Relaxed structures: Ge2STe

One point defect at a time was put into Ge2STe: S vacancy; O interstitial. The perfect cell has 32 atoms. Its lattice was held, and the atoms relaxed.

Ge2STe (Cc), relaxed in PBEsol:
{"group": "Cc", "cell": {"a": 8.435, "b": 7.969, "c": 6.899, "beta": 124.93}, "sites": [["Ge", "4a", 0.109, 0.103, 0.4815], ["Ge", "4a", 0.1199, 0.3518, 0.0187], ["S", "4a", 0.4294, 0.3799, 0.523], ["Te", "4a", 0.4046, 0.129, 0.0188]]}

A neutral S vacancy in Ge2STe (Cc), 32-atom cell, relaxed in PBEsol:
31
Lattice="-8.4339 0 0.1035 3.8802 7.9686 -5.7039 3.8802 -7.9686 -5.7039" pbc="T T T"
Ge 2.588 -3.237 -8.607
Ge -1.415 0.907 -8.618
S 5.337 -1.012 -8.45
Te 4.918 2.847 -8.483
Ge 0.377 3.267 -8.47
Ge -1.464 -2.773 -8.393
Te 0.879 -1.001 -8.381
Ge 0.665 -4.928 -5.783
Ge 0.622 3.153 -5.791
Ge -3.457 -0.873 -5.701
Ge -3.477 7.033 -5.74
S 3.252 -7.094 -5.575
Te 3.042 -3.034 -5.63
Ge 0.701 -1.256 -5.612
Te 3.051 4.914 -5.646
Te -1.203 -7.028 -5.488
S -0.953 -3.087 -5.543
Te -1.132 0.947 -5.539
S 3.352 0.855 -5.536
Ge -3.556 2.685 -5.506
Ge -3.588 -5.27 -5.433
S -0.972 4.925 -5.431
Ge 0.698 6.772 -5.431
Ge -1.34 -3.265 -3.018
Ge -5.599 -3.069 -2.77
Te 1.141 2.922 -2.76
S 1.365 -1.056 -2.654
Ge -5.38 0.749 -2.711
Ge -1.237 1.113 -2.738
S -2.911 2.91 -2.704
Te -3.048 -1.089 -2.649

A neutral O interstitial in Ge2STe (Cc), 32-atom cell, relaxed in PBEsol:
33
Lattice="-8.4339 0 0.1035 3.8802 7.9686 -5.7039 3.8802 -7.9686 -5.7039" pbc="T T T"
Ge 3.684 -1.956 -8.607
Ge -1.442 0.689 -8.563
Te 0.716 -1.078 -8.464
Te 4.825 2.917 -8.343
S 0.397 3.255 -8.313
Ge -1.127 -3.402 -8.187
Ge 2.396 1.158 -8.143
S -2.479 -1.487 -8.014
O 3.698 -0.198 -7.78
Ge -3.932 -0.503 -5.904
Ge 0.319 3.23 -5.882
Ge -3.591 7.01 -5.867
Ge 0.83 -5.066 -5.815
Te 2.952 -2.952 -5.778
S -1.433 4.965 -5.829
S -0.864 -3.29 -5.717
Ge 0.561 -1.338 -5.672
Te 2.789 5.062 -5.659
Ge 0.253 6.626 -5.601
S 3.2 -7.088 -5.538
Ge -3.646 -5.237 -5.494
Te -1.38 1.013 -5.478
Ge -3.68 2.92 -5.425
Te -1.311 -6.95 -5.338
S 2.938 1.27 -5.315
Ge -1.502 -3.278 -2.74
Ge -5.561 -2.908 -2.674
Te -3.292 -1.037 -2.676
S 1.182 -0.927 -2.718
Ge -5.551 0.879 -2.742
Te 1.038 2.979 -2.651
Ge -1.33 1.034 -2.638
S -3.06 2.663 -2.535
